Relaxed structures: SnPbSi4Ge6

In SnPbSi4Ge6, every Pb atom was replaced by Nb or Hf. Each began in the structure of SnPbSi4Ge6, and the atoms and the lattice relaxed within its symmetry.

SnPbSi4Ge6 (C222), relaxed in PBE (GPAW):
{"group": "C222", "cell": {"a": 5.812, "b": 17.655, "c": 5.813}, "sites": [["Ge", "4k", 0.25, 0.25, 0.7522], ["Ge", "8l", 0.2463, 0.4043, 0.2545], ["Pb", "2a", 0, 0, 0], ["Si", "4g", 0, 0.3282, 0], ["Si", "4h", 0, 0.1726, 0.5], ["Sn", "2c", 0, 0.5, 0.5]]}
